Relaxed structures: GaAlP2

A uniaxial stress strained GaAlP2 along [1-100]. Positive strain is tensile. The atoms and the rest of the lattice relaxed, so that the only stress is the imposed one.

GaAlP2 (P3m1), relaxed in PBEsol (ABINIT):
{"group": "P3m1", "cell": {"a": 3.852, "c": 6.339}, "sites": [["Al", "1a", 0, 0, 0.5004], ["Ga", "1b", "1/3", "2/3", 0.999], ["P", "1a", 0, 0, 0.1249], ["P", "1b", "1/3", "2/3", 0.6257]]}

GaAlP2 (P3m1), -1% uniaxial strain along [1-100], relaxed in PBEsol (ABINIT):
{"group": "Cm", "cell": {"a": 6.605, "b": 3.865, "c": 6.348, "beta": 90.01}, "sites": [["Al", "2a", 0.0002, 0, 0.5001], ["Ga", "2a", 0.3331, 0, 0.0013], ["P", "2a", 0.3351, 0, 0.3739], ["P", "2a", 0.4983, 0.5, 0.8748]]}

GaAlP2 (P3m1), +1% uniaxial strain along [1-100], relaxed in PBEsol (ABINIT):
{"group": "Cm", "cell": {"a": 6.738, "b": 3.84, "c": 6.329, "beta": 90.01}, "sites": [["Al", "2a", 0.0002, 0, 0.4992], ["Ga", "2a", 0.1664, 0.5, 0.0006], ["P", "2a", 0.1684, 0.5, 0.3748], ["P", "2a", 0.4984, 0.5, 0.8753]]}

GaAlP2 (P3m1), +2% uniaxial strain along [1-100], relaxed in PBEsol (ABINIT):
{"group": "Cm", "cell": {"a": 6.805, "b": 3.828, "c": 6.318, "beta": 90.02}, "sites": [["Al", "2a", 0.0004, 0, 0.4988], ["Ga", "2a", 0.1661, 0.5, 0.0003], ["P", "2a", 0.17, 0.5, 0.3752], ["P", "2a", 0.4968, 0.5, 0.8756]]}

GaAlP2 (P3m1), +2% uniaxial strain along [1-100], other dimensions held, relaxed in PBEsol (ABINIT):
{"group": "Cm", "cell": {"a": 6.805, "b": 3.852, "c": 6.339, "beta": 90.0}, "sites": [["Al", "2a", 0.0003, 0, 0.4988], ["Ga", "2a", 0.1663, 0.5, 0.0003], ["P", "2a", 0.1691, 0.5, 0.3753], ["P", "2a", 0.4977, 0.5, 0.8756]]}
